Computed properties of Au4CuSn (Cmmm)

Au4CuSn was built from Au4CuGa (Cmmm) by replacing Ga by Sn.

The geometry is from r2SCAN (our DFT code, 500 eV cutoff) under symmetry constraints. Values from PBEsol (our DFT code) follow a separate relaxation.

Computing times, on virtual CPUs of a shared AMD EPYC server
Method | k-points | One run
r2SCAN (our DFT code) | 9×9×9 | 79 s on 1 CPU
PBEsol (our DFT code) | 9×9×9 | 67 s on 1 CPU
SCAN+rVV10 (VASP) | 9×9×9 | not given
SCAN (VASP) | 9×9×9 | not given
HSE06 (our DFT code) | 7×7×7 | 2.3 min on 6 CPUs
One run is the wall time to compute the 6-atom cell from scratch, at fixed geometry with those k-points, plus any analysis of its bands, orbitals and charges, which differs between methods.

The plasma energy is the unscreened one, from the bands' slopes on the Fermi surface, which was sampled on a fine grid of its own, and not on the k-mesh. It is not the plasmon's energy, which is shifted by transitions between bands. Among metals that have been measured, Drude fits to optical data mostly come within 10% of such values for simple and noble metals. They are up to about 40% lower for transition metals and their compounds, and lower still for strongly correlated ones. The mean over directions is a root mean square. Spin-orbit coupling can matter with Au: in tests on metals with 5d elements, it lowered the plasma energy by 5% typically and 17% at most. The resistivity is only the part that phonons cause in a perfect, ordered crystal, by the Boltzmann equation with harmonic phonons and no thermal expansion. In tests, half of 74 compounds measured 1.1 to 2 times r2SCAN's value, or 1.2 to 2.1 times PBEsol's, in part from their defects. A quarter measured more, carbides often several times as much, and a few about a third less than was computed. Spin-orbit coupling is left out, and can matter with Au: in tests with Ta, W, Re, Ir and Pt, leaving it out put the resistivity 4 to 36% low. The mean over directions is the inverse of the mean conductivity, and is near a polycrystal's value.

The crystal is orthorhombic (Cmmm). Its primitive cell in fractional coordinates:
a, b, c = 6.24, 6.24, 4.201 Å; α, β, γ = 90°, 90°, 140.35°
Cu 0 0 0
Sn 0.5 0.5 0.5
Au 0.6638 0.3362 0
Au 0.3362 0.6638 0
Au 0.8406 0.1594 0.5
Au 0.1594 0.8406 0.5

Method | Formation energy (eV/atom) | Volume per atom (Å³) | Resistivity from phonons at 300 K (mean over directions), in μΩ cm | Drude plasma energy (mean over directions), in eV
r2SCAN | 0.009 | 17.40 | 13.6 | 7.52
PBEsol | −0.030 | 16.94 | 11.2 | 7.35

It has no band gap in r2SCAN. It has none in HSE06 either. The machine-learned potential PET-OMAD-S has no result, as it relaxes the parent to another structure.

At 0 K, r2SCAN finds no imaginary vibration in a supercell of 288 atoms.